Relaxed structures: TaRuNiAl

In TaRuNiAl, every Ta atom was replaced by Ti, Nb or Mo. Each began in the structure of TaRuNiAl, and the atoms and the lattice relaxed within its symmetry.

TaRuNiAl (P4mm), relaxed in AM05 (VASP):
{"group": "P4mm", "cell": {"a": 2.99, "c": 6.14}, "sites": [["Al", "1a", 0, 0, 0.9911], ["Ni", "1b", 0.5, 0.5, 0.7688], ["Ru", "1b", 0.5, 0.5, 0.2405], ["Ta", "1a", 0, 0, 0.4996]]}

TiRuNiAl (P4mm), relaxed in AM05 (VASP):
{"group": "P4mm", "cell": {"a": 3.034, "c": 5.694}, "sites": [["Al", "1a", 0, 0, 0.9921], ["Ni", "1b", 0.5, 0.5, 0.7539], ["Ru", "1b", 0.5, 0.5, 0.2539], ["Ti", "1a", 0, 0, 0.5001]]}

NbRuNiAl (P4mm), relaxed in AM05 (VASP):
{"group": "P4mm", "cell": {"a": 2.966, "c": 6.251}, "sites": [["Al", "1a", 0, 0, 0.9923], ["Nb", "1a", 0, 0, 0.4977], ["Ni", "1b", 0.5, 0.5, 0.7744], ["Ru", "1b", 0.5, 0.5, 0.2356]]}

MoRuNiAl (P4mm), relaxed in AM05 (VASP):
{"group": "P4mm", "cell": {"a": 2.8, "c": 6.636}, "sites": [["Al", "1a", 0, 0, 0.9912], ["Mo", "1a", 0, 0, 0.5009], ["Ni", "1b", 0.5, 0.5, 0.7701], ["Ru", "1b", 0.5, 0.5, 0.2377]]}

MoRuNiAl (P4mm), held on the lattice of TaRuNiAl, relaxed in PBEsol (our DFT code):
{"group": "P4mm", "cell": {"a": 2.991, "c": 6.15}, "sites": [["Al", "1a", 0, 0, 0.9875], ["Mo", "1a", 0, 0, 0.4995], ["Ni", "1b", 0.5, 0.5, 0.7701], ["Ru", "1b", 0.5, 0.5, 0.2429]]}

MoRuNiAl (P4mm), held on the lattice of TaRuNiAl, relaxed in AM05 (VASP):
{"group": "P4mm", "cell": {"a": 2.99, "c": 6.14}, "sites": [["Al", "1a", 0, 0, 0.9871], ["Mo", "1a", 0, 0, 0.4984], ["Ni", "1b", 0.5, 0.5, 0.7697], ["Ru", "1b", 0.5, 0.5, 0.2448]]}
